Computed properties of Pd3Cd3As2 (Pm)

This crystal was derived from Pd3Cd3Sb2 (Pm; itself made from Ag3Sn by substitution) by replacing Sb by As.

Method
We optimised the atoms and lattice with plane-wave PBEsol in VASP, keeping the symmetry. For comparison we relaxed it with the machine-learned potential PET-OMAD-S.

Computing times, on virtual CPUs of a shared server
Method | k-points | One run
PBEsol (VASP) | 8×9×6 | 3.9 min on 2 CPUs
PET-OMAD-S | n/a | under 1 s on 1 CPU
One run is the wall time to compute the 8-atom cell from scratch, at fixed geometry with those k-points, plus any analysis of its bands, orbitals and charges, which differs between methods.

The cell's proportions changed by 29% as it relaxed. The density of states is a broadened average over interpolated bands, and can be 20% or more from the value at the Fermi level itself.

Structure
The crystal is monoclinic (Pm). Its primitive cell in extended XYZ format, in Å:
8
Lattice="-1.7828 5.4498 0 0 0 3.8044 7.1076 -0.2098 0" pbc="T T T"
Pd 3.994 4.332 1.902
Pd 2.109 0.795 0
Pd -0.248 4.401 1.902
Cd 0.111 1.547 1.902
Cd 1.725 3.706 0
Cd 4.988 0.742 0
As 5.516 3.471 0
As 3.105 1.967 1.902

Stability
At 0 K, PET-OMAD-S finds a vibration that is very soft or unstable.

Properties
Property | PBEsol | PET-OMAD-S
Formation energy (eV/atom) | −0.221 | −0.228
Volume per atom (Å³) | 18.24 | 18.33
Bulk modulus (GPa) | n/a | 97
Density of states at E_F (states/eV per atom) | 0.40 | n/a

It has no band gap in PBEsol.